Relaxed structures: NbAs

The crystal structure of NbAs was changed from I41md to rocksalt, wurtzite or NiAs type. The composition was held, and the atoms and the lattice relaxed within each structure's symmetry.

NbAs (Fm-3m), unstable to distortion according to a learned potential, relaxed in PBE (VASP):
{"group": "Fm-3m", "cell": {"a": 5.272}, "sites": [["As", "4b", 0, 0, 0.5], ["Nb", "4a", 0, 0, 0]]}

NbAs (P63/mmc), relaxed in PBE (VASP):
{"group": "P6_3/mmc", "cell": {"a": 3.403, "c": 7.047}, "sites": [["As", "2c", "1/3", "2/3", 0.25], ["Nb", "2a", 0, 0, 0]]}
